Crystal record: CsK3F4 (Pm-3m)

This crystal was derived from CsF (Fm-3m) by replacing 75% of the Cs by K in an ordered pattern.

How was it computed?
The geometry is from PBEsol (VASP, 520 eV cutoff) under symmetry constraints. Single-point runs followed with the hybrid PBE0@PBE (GPAW).

Computing times, on virtual CPUs of a shared server
Method | k-points | One run
PBEsol (VASP) | 5×5×5 | not given
r2SCAN (GPAW) | 5×5×5 | 4.3 min on 2 CPUs
PBE0@PBE (GPAW) | 3×3×3 | 67 s on 2 CPUs
One run is the wall time to compute the 8-atom cell from scratch, at fixed geometry with those k-points, plus any analysis of its bands, orbitals and charges, which differs between methods.

The thermal expansion is from quasi-harmonic theory to first order, for the perfect crystal. Against 85 measured crystals, PBEsol's mean coefficient was typically 8% off in insulators and 12% in metals, mostly too low, and one time in ten a quarter off or more. The phonons were computed in supercells, with k-meshes of their own. The learned potential's expansion is only a rough guide: typically 10% off PBEsol's, and at times a third or more.

What does the calculation predict?
Property | Method and value
Band gap (eV) | PBEsol gives 5.01, PBE0@PBE gives 7.86
Formation energy (eV/atom) | PBEsol gives −2.667
Volume per atom (Å³) | PBEsol gives 21.22
Mean linear thermal expansion coefficient at 300 K (10⁻⁶/K) | PBEsol gives 38.8

In PBEsol the gap is direct in this ordered cell; the valence edge is mainly F p.

What is known of its stability?
At 0 K, PBEsol finds no imaginary vibration at the zone centre. Its PBEsol energy of mixing from CsF and KF in the Fm-3m structure is +46 meV/atom.

Where are the atoms?
The crystal is cubic (Pm-3m). Its primitive cell in JSON:
{"lattice_angstrom": [[0.0, -5.5368, 0.0], [-5.5368, 0.0, 0.0], [0.0, 0.0, -5.5368]], "species": ["F", "F", "F", "F", "K", "K", "K", "Cs"], "fractional": [[0.5, 0.5, 0.5], [0.5, 0.0, 0.0], [0.0, 0.5, 0.0], [0.0, 0.0, 0.5], [0.0, 0.0, 0.0], [0.0, 0.5, 0.5], [0.5, 0.0, 0.5], [0.5, 0.5, 0.0]]}